Relaxed structures from a DFT study of interstitial F in PbTiO3 (P4mm)

They can include metastable forms and reference structures, such as a clean host or a free molecule. Learned potentials proposed many of the starting structures, and made any amorphous part.

A periodic cell (FO36Pb12Ti12, net moment 1 μB), relaxed in DD-RSH-CAM:
61
Lattice="7.6846 -3.8423 4.4826 3.8423 7.6846 -4.4826 -3.8423 7.6846 4.4826" pbc="T T T"
Pb 3.835 7.619 -4.362
O 3.821 5.729 -2.785
Ti 5.754 5.754 -2.36
F 5.762 8.752 -0.774
O 1.89 5.791 -0.632
O 5.763 5.794 -0.648
O 1.917 9.543 -0.618
O 1.923 1.881 -0.52
Pb -0.065 3.865 0.09
Pb 3.902 3.854 0.093
Pb 7.686 3.806 0.16
Pb 3.79 7.591 0.153
Pb 7.722 7.57 0.158
Pb -0.025 7.671 0.189
Pb -0.025 11.47 0.198
Pb 3.788 11.534 0.162
O 1.91 3.858 1.369
O 1.918 -0.083 1.511
O 3.828 1.879 1.624
O 5.759 -0.04 1.7
O 0.015 1.866 1.655
O 7.671 1.884 1.685
O 5.756 3.81 1.672
O 9.598 3.811 1.679
O -0.019 5.706 1.703
O 3.836 5.706 1.707
O 7.686 5.708 1.712
O 1.89 7.638 1.713
O 5.76 7.633 1.745
O -0.006 9.566 1.749
O 3.853 9.555 1.675
O 1.885 11.486 1.744
Ti 1.914 1.927 1.95
Ti 5.747 1.891 2.126
Ti 9.592 1.899 2.149
Ti 1.909 5.753 2.137
Ti 5.763 5.739 2.172
Ti 9.611 5.718 2.156
Ti 5.759 9.547 2.195
Ti -1.919 9.568 2.242
Ti 1.936 9.579 2.167
O 1.943 3.147 3.312
O 5.752 1.903 3.836
O 1.931 5.767 3.844
O 5.737 -1.975 3.863
O -1.963 5.671 3.873
O 5.784 5.717 3.881
O 1.969 9.56 3.87
O 5.746 9.55 3.899
Pb 0.016 7.619 4.604
Pb 3.901 3.863 4.67
Pb 3.832 7.637 4.67
O 5.776 -0.054 6.195
O 3.824 1.872 6.167
O 1.919 3.791 6.181
O -0.002 5.728 6.179
O 3.855 5.732 6.245
O 5.758 7.639 6.236
O 5.784 3.81 6.283
Ti 1.913 5.704 6.642
Ti 5.742 1.866 6.655

A periodic cell (FO36Pb12Ti12, charge -1), relaxed in HSE06:
61
Lattice="7.6846 -3.8423 4.4826 3.8423 7.6846 -4.4826 -3.8423 7.6846 4.4826" pbc="T T T"
Pb 3.838 7.704 -4.462
O 3.845 5.768 -2.764
Ti 5.731 5.786 -2.307
Ti 1.999 9.608 -2.286
F 3.86 9.526 -1.165
O 2.003 1.923 -0.685
O 1.955 5.756 -0.616
O 5.757 5.763 -0.582
O 1.569 9.626 -0.593
Pb -0.003 3.85 0.025
Pb 7.721 3.872 0.139
Pb 0.023 7.692 0.128
Pb 7.7 7.691 0.118
Pb 0.028 11.491 0.098
Pb 3.819 3.812 0.175
Pb 3.825 7.555 0.237
Pb 3.802 11.601 0.191
O -0.003 1.939 1.14
O 3.816 1.925 1.634
O 1.865 0.034 1.727
O 5.759 0.022 1.656
O 7.701 1.939 1.681
O 1.863 3.813 1.746
O 5.778 3.841 1.679
O 9.654 3.864 1.702
O 7.716 5.735 1.652
O 0.007 5.75 1.713
O 1.903 7.66 1.739
O 5.771 7.658 1.71
O 0.005 9.602 1.687
O 3.829 9.584 1.704
O 1.915 11.535 1.721
O 3.835 5.69 1.808
Ti 5.744 1.925 2.117
Ti 9.637 1.926 2.145
Ti 5.757 9.598 2.127
Ti 1.826 1.921 2.215
Ti 1.897 5.741 2.213
Ti 5.819 5.746 2.16
Ti 1.92 9.608 2.158
O 5.707 -1.931 3.784
O 5.689 1.924 3.841
O 5.725 9.605 3.843
O 2.302 1.92 3.904
O -1.881 5.76 3.888
O 1.878 5.755 3.934
O 5.87 5.762 3.88
O 1.909 9.619 3.879
Pb 3.84 3.764 4.59
Pb -0.045 7.74 4.619
Pb 3.858 7.714 4.636
O 5.809 -0.024 6.212
O 3.867 1.9 6.216
O 1.913 3.834 6.152
O 5.779 3.827 6.173
O -0.04 5.817 6.191
O 3.843 5.787 6.173
O 5.758 7.696 6.154
Ti 1.917 5.77 6.565
Ti 5.781 5.757 6.574
Ti 5.786 1.91 6.651
